Relaxed structures: SrZrO3

In SrZrO3, a fraction x of the Zr atoms was replaced by Hf. Every composition used one cell of 10 atoms with 2 of these sites, and the atoms and the lattice relaxed.

SrZrO3 (C2/m), relaxed in SCAN+rVV10 (VASP):
{"group": "C2/m", "cell": {"a": 11.76, "b": 3.865, "c": 6.735, "beta": 96.25}, "sites": [["O", "4i", 0.0432, 0.5, 0.1871], ["O", "4i", 0.1645, 0.5, 0.6258], ["O", "4i", 0.1736, 0, 0.9936], ["Sr", "4i", 0.1305, 0, 0.376], ["Zr", "4i", 0.1276, 0.5, 0.9097]]}

SrZrO3 (C2/m), relaxed in r2SCAN+D3(BJ)-ATM (our DFT code):
{"group": "C2/m", "cell": {"a": 11.765, "b": 3.867, "c": 6.734, "beta": 96.29}, "sites": [["O", "4i", 0.0433, 0.5, 0.1875], ["O", "4i", 0.1647, 0.5, 0.6258], ["O", "4i", 0.1734, 0, 0.9931], ["Sr", "4i", 0.1308, 0, 0.3755], ["Zr", "4i", 0.1275, 0.5, 0.9093]]}

Sr2HfZrO6 (Cm), relaxed in r2SCAN (our DFT code) (doubtful: two programs disagree under PBEsol):
{"group": "Cm", "cell": {"a": 11.704, "b": 3.872, "c": 6.758, "beta": 96.41}, "sites": [["Hf", "2a", 0.1278, 0.5, 0.9098], ["O", "2a", 0.0449, 0.5, 0.1855], ["O", "2a", 0.1643, 0.5, 0.6276], ["O", "2a", 0.1721, 0, 0.9886], ["O", "2a", 0.3248, 0.5, 0.0085], ["O", "2a", 0.3364, 0, 0.3735], ["O", "2a", 0.4568, 0, 0.8141], ["Sr", "2a", 0.1308, 0, 0.3762], ["Sr", "2a", 0.3697, 0.5, 0.6259], ["Zr", "2a", 0.3724, 0, 0.0903]]}

Sr2HfZrO6 (Cm), relaxed in PBEsol (our DFT code) (doubtful: two programs disagree under PBEsol):
{"group": "Cm", "cell": {"a": 11.684, "b": 3.847, "c": 6.703, "beta": 96.24}, "sites": [["Hf", "2a", 0.1278, 0.5, 0.9101], ["O", "2a", 0.0444, 0.5, 0.1868], ["O", "2a", 0.1648, 0.5, 0.626], ["O", "2a", 0.1727, 0, 0.9919], ["O", "2a", 0.3246, 0.5, 0.0057], ["O", "2a", 0.3358, 0, 0.3747], ["O", "2a", 0.457, 0, 0.8129], ["Sr", "2a", 0.1315, 0, 0.3756], ["Sr", "2a", 0.3689, 0.5, 0.6262], ["Zr", "2a", 0.3724, 0, 0.09]]}

Sr2HfZrO6 (Cm), relaxed in SCAN+rVV10 (VASP):
{"group": "Cm", "cell": {"a": 11.639, "b": 3.855, "c": 6.732, "beta": 96.36}, "sites": [["Hf", "2a", 0.1279, 0.5, 0.9097], ["O", "2a", 0.0454, 0.5, 0.1852], ["O", "2a", 0.1639, 0.5, 0.6286], ["O", "2a", 0.1715, 0, 0.9872], ["O", "2a", 0.3242, 0.5, 0.0074], ["O", "2a", 0.3368, 0, 0.3746], ["O", "2a", 0.4577, 0, 0.8146], ["Sr", "2a", 0.1301, 0, 0.3774], ["Sr", "2a", 0.3704, 0.5, 0.6253], ["Zr", "2a", 0.3723, 0, 0.0899]]}

Sr2HfZrO6 (Cm), relaxed in r2SCAN+D3(BJ)-ATM (our DFT code):
{"group": "Cm", "cell": {"a": 11.671, "b": 3.867, "c": 6.737, "beta": 96.4}, "sites": [["Hf", "2a", 0.1279, 0.5, 0.91], ["O", "2a", 0.045, 0.5, 0.1859], ["O", "2a", 0.1643, 0.5, 0.627], ["O", "2a", 0.1721, 0, 0.989], ["O", "2a", 0.3248, 0.5, 0.0081], ["O", "2a", 0.3364, 0, 0.3741], ["O", "2a", 0.4567, 0, 0.8137], ["Sr", "2a", 0.1306, 0, 0.3769], ["Sr", "2a", 0.3699, 0.5, 0.6252], ["Zr", "2a", 0.3723, 0, 0.0901]]}

SrHfO3 (C2/m), relaxed in SCAN+rVV10 (VASP):
{"group": "C2/m", "cell": {"a": 11.501, "b": 3.847, "c": 6.732, "beta": 96.54}, "sites": [["Hf", "4i", 0.1281, 0.5, 0.9104], ["O", "4i", 0.0448, 0.5, 0.1834], ["O", "4i", 0.1625, 0.5, 0.6284], ["O", "4i", 0.1736, 0, 0.9861], ["Sr", "4i", 0.129, 0, 0.3762]]}

SrHfO3 (C2/m), relaxed in r2SCAN+D3(BJ)-ATM (our DFT code):
{"group": "C2/m", "cell": {"a": 11.577, "b": 3.867, "c": 6.742, "beta": 96.54}, "sites": [["Hf", "4i", 0.1281, 0.5, 0.9105], ["O", "4i", 0.0451, 0.5, 0.1848], ["O", "4i", 0.1632, 0.5, 0.6272], ["O", "4i", 0.1739, 0, 0.9878], ["Sr", "4i", 0.1298, 0, 0.3762]]}
